Relaxed structures: Ti2Cr2CN3

A uniaxial stress strained Ti2Cr2CN3 along [001]. Positive strain is tensile. The atoms and the rest of the lattice relaxed, so that the only stress is the imposed one.

Ti2Cr2CN3 (Cmm2), spin-polarized, relaxed in r2SCAN (VASP):
{"group": "Cmm2", "cell": {"a": 4.219, "b": 4.222, "c": 8.378}, "sites": [["C", "2a", 0, 0, 0.7539], ["Cr", "2a", 0, 0, 0.9935], ["Cr", "2b", 0, 0.5, 0.7502], ["N", "2a", 0, 0, 0.2495], ["N", "2b", 0, 0.5, 0.5], ["N", "2b", 0, 0.5, 0.9991], ["Ti", "2a", 0, 0, 0.5121], ["Ti", "2b", 0, 0.5, 0.2417]]}

Ti2Cr2CN3 (Cmm2), spin-polarized, relaxed in PBEsol (GPAW):
{"group": "Cmm2", "cell": {"a": 4.149, "b": 4.152, "c": 8.272}, "sites": [["C", "2a", 0, 0, 0.7572], ["Cr", "2a", 0, 0, 0.9937], ["Cr", "2b", 0, 0.5, 0.7541], ["N", "2a", 0, 0, 0.2489], ["N", "2b", 0, 0.5, 0.5012], ["N", "2b", 0, 0.5, 0.9947], ["Ti", "2a", 0, 0, 0.5092], ["Ti", "2b", 0, 0.5, 0.241]]}

Ti2Cr2CN3 (Cmm2), +0.5% uniaxial strain along [001], spin-polarized, relaxed in r2SCAN (VASP):
{"group": "Cmm2", "cell": {"a": 4.216, "b": 4.218, "c": 8.42}, "sites": [["C", "2a", 0, 0, 0.7539], ["Cr", "2a", 0, 0, 0.9931], ["Cr", "2b", 0, 0.5, 0.7502], ["N", "2a", 0, 0, 0.2494], ["N", "2b", 0, 0.5, 0.5002], ["N", "2b", 0, 0.5, 0.9992], ["Ti", "2a", 0, 0, 0.5126], ["Ti", "2b", 0, 0.5, 0.2414]]}

Ti2Cr2CN3 (Cmm2), +0.5% uniaxial strain along [001], spin-polarized, relaxed in PBEsol (GPAW):
{"group": "Cmm2", "cell": {"a": 4.145, "b": 4.148, "c": 8.313}, "sites": [["C", "2a", 0, 0, 0.7573], ["Cr", "2a", 0, 0, 0.9935], ["Cr", "2b", 0, 0.5, 0.7544], ["N", "2a", 0, 0, 0.2489], ["N", "2b", 0, 0.5, 0.5012], ["N", "2b", 0, 0.5, 0.9946], ["Ti", "2a", 0, 0, 0.5096], ["Ti", "2b", 0, 0.5, 0.2406]]}

Ti2Cr2CN3 (Cmm2), +1% uniaxial strain along [001], spin-polarized, relaxed in r2SCAN (VASP):
{"group": "Cmm2", "cell": {"a": 4.212, "b": 4.214, "c": 8.462}, "sites": [["C", "2a", 0, 0, 0.7538], ["Cr", "2a", 0, 0, 0.9927], ["Cr", "2b", 0, 0.5, 0.7503], ["N", "2a", 0, 0, 0.2493], ["N", "2b", 0, 0.5, 0.5004], ["N", "2b", 0, 0.5, 0.9993], ["Ti", "2a", 0, 0, 0.5131], ["Ti", "2b", 0, 0.5, 0.241]]}

Ti2Cr2CN3 (Cmm2), +1% uniaxial strain along [001], spin-polarized, relaxed in PBEsol (GPAW):
{"group": "Cmm2", "cell": {"a": 4.142, "b": 4.143, "c": 8.354}, "sites": [["C", "2a", 0, 0, 0.7574], ["Cr", "2a", 0, 0, 0.9933], ["Cr", "2b", 0, 0.5, 0.7545], ["N", "2a", 0, 0, 0.2489], ["N", "2b", 0, 0.5, 0.5012], ["N", "2b", 0, 0.5, 0.9945], ["Ti", "2a", 0, 0, 0.5101], ["Ti", "2b", 0, 0.5, 0.2401]]}

Ti2Cr2CN3 (Cmm2), +1.5% uniaxial strain along [001], spin-polarized, relaxed in r2SCAN (VASP):
{"group": "Cmm2", "cell": {"a": 4.209, "b": 4.21, "c": 8.504}, "sites": [["C", "2a", 0, 0, 0.7538], ["Cr", "2a", 0, 0, 0.9923], ["Cr", "2b", 0, 0.5, 0.7504], ["N", "2a", 0, 0, 0.2492], ["N", "2b", 0, 0.5, 0.5007], ["N", "2b", 0, 0.5, 0.9995], ["Ti", "2a", 0, 0, 0.5136], ["Ti", "2b", 0, 0.5, 0.2405]]}

Ti2Cr2CN3 (Cmm2), +1.5% uniaxial strain along [001], spin-polarized, relaxed in PBEsol (GPAW):
{"group": "Cmm2", "cell": {"a": 4.138, "b": 4.139, "c": 8.396}, "sites": [["C", "2a", 0, 0, 0.7575], ["Cr", "2a", 0, 0, 0.9932], ["Cr", "2b", 0, 0.5, 0.7547], ["N", "2a", 0, 0, 0.2489], ["N", "2b", 0, 0.5, 0.5012], ["N", "2b", 0, 0.5, 0.9944], ["Ti", "2a", 0, 0, 0.5106], ["Ti", "2b", 0, 0.5, 0.2395]]}

Ti2Cr2CN3 (Cmm2), +1.5% uniaxial strain along [001], other dimensions held, spin-polarized, relaxed in r2SCAN (VASP):
{"group": "Pmm2", "cell": {"a": 4.219, "b": 4.222, "c": 8.504}, "sites": [["C", "1a", 0, 0, 0.7538], ["C", "1d", 0.5, 0.5, 0.7539], ["Cr", "1a", 0, 0, 0.9921], ["Cr", "1b", 0, 0.5, 0.7504], ["Cr", "1c", 0.5, 0, 0.7503], ["Cr", "1d", 0.5, 0.5, 0.9924], ["N", "1a", 0, 0, 0.2491], ["N", "1b", 0, 0.5, 0.5007], ["N", "1b", 0, 0.5, 0.9995], ["N", "1c", 0.5, 0, 0.5007], ["N", "1c", 0.5, 0, 0.9995], ["N", "1d", 0.5, 0.5, 0.2492], ["Ti", "1a", 0, 0, 0.5136], ["Ti", "1b", 0, 0.5, 0.2406], ["Ti", "1c", 0.5, 0, 0.2406], ["Ti", "1d", 0.5, 0.5, 0.5136]]}

Ti2Cr2CN3 (Cmm2), +1.5% uniaxial strain along [001], other dimensions held, spin-polarized, relaxed in PBEsol (GPAW):
{"group": "Cmm2", "cell": {"a": 4.149, "b": 4.152, "c": 8.396}, "sites": [["C", "2a", 0, 0, 0.7574], ["Cr", "2a", 0, 0, 0.9929], ["Cr", "2b", 0, 0.5, 0.7547], ["N", "2a", 0, 0, 0.2488], ["N", "2b", 0, 0.5, 0.5013], ["N", "2b", 0, 0.5, 0.9946], ["Ti", "2a", 0, 0, 0.5107], ["Ti", "2b", 0, 0.5, 0.2396]]}
